Triclinic Na2TaNb5O16 from first principles

This crystal was derived from LiTa3O8 (C2/c) by replacing 83.3% of the Ta by Nb in an ordered pattern, then replacing Li by Na. The last r2SCAN run on this cell left a force of 0.07 eV/Å, so it isn't at rest in the electronic state that this run found.

How was it computed?
The geometry is from r2SCAN (our DFT code, 500 eV cutoff). Single-point runs followed with the hybrid HSE06 (our DFT code).

Computing times, on virtual CPUs of a shared AMD EPYC server
Method | k-points | One run
r2SCAN (our DFT code) | 3×3×4 | 90 s on 1 CPU
HSE06 (our DFT code) | 2×2×2 | 79 s on 1 CPU
r2SCANh (our DFT code) | 2×2×2 | 1.8 min on 1 CPU
HSE06+BSE (VASP) | 3×3×5 | not given
One run is the wall time to compute the 24-atom cell from scratch, at fixed geometry with those k-points, plus any analysis of its bands, orbitals and charges, which differs between methods. The time of a method with +BSE in its name includes its semilocal bands and screening, but not the run whose gap it borrows.

A static permittivity above about 25 can be sensitive to the pseudopotential for Ta. Programs then differ by 10 to 40%, and two that agree can share an error.

What does the calculation predict?
Method | Band gap (eV) | Formation energy (eV/atom) | Volume per atom (Å³) | Mean static permittivity
r2SCAN | 3.41 | −2.875 | 12.22 | 25.1
HSE06 | 4.41 | n/a | n/a | n/a

In r2SCAN the gap is indirect; the valence edge is mainly O p; the conduction edge is mainly Nb d. Excitons were added by the Bethe-Salpeter equation (HSE06+BSE, in VASP), on r2SCAN bands moved rigidly to the gap of HSE06. In tests, such excitons' binding energies lay 10 to 90% above those of published calculations. The ions are held still. In a polar crystal their screening weakens the real binding, at times severalfold if it is well under 1 eV. The equation's k-mesh and limited bands can put its refractive index 5% off, or 10% near the absorption edge. HSE06's gap is often 1 to 3 eV too narrow in a wide-gap crystal, and about 1 eV in a thin film, which puts the excitons too low by as much, and an index up to 15% too high. In HSE06+BSE, the lowest direct exciton's binding energy is 0.69 eV, the lowest bright exciton's energy is 3.93 eV and the mean refractive index at 589 nm is 2.34. The binding energy counts from the smallest direct gap, and that exciton is dark or weak.

What is known of its stability?
At 0 K, r2SCAN finds no imaginary vibration at the zone centre.

Where are the atoms?
The crystal is triclinic (P1). Its primitive cell in POSCAR format:
Na2TaNb5O16
1.0
4.8559 -5.9106 -0.0294
4.8084 5.8721 -0.0357
-0.1169 -0.0025 5.1516
Na O Nb Ta
2 16 5 1
Direct
0.8492 0.1501 0.7486
0.1505 0.8495 0.2515
0.9244 0.3237 0.1269
0.0765 0.6774 0.8726
0.6781 0.0745 0.3688
0.3219 0.925 0.6275
0.7882 0.437 0.577
0.211 0.5639 0.4239
0.5616 0.2126 0.9244
0.4384 0.7891 0.0741
0.6946 0.562 0.0876
0.3052 0.4402 0.9157
0.44 0.3061 0.4168
0.5595 0.6942 0.5795
0.1169 0.1982 0.5391
0.8827 0.8015 0.4607
0.8036 0.8834 0.9583
0.1975 0.1164 0.0405
0.3366 0.6657 0.75
0.663 0.3324 0.253
0.1549 0.3377 0.2414
0.8454 0.6633 0.7611
0.336 0.158 0.7435
0.6642 0.8382 0.2575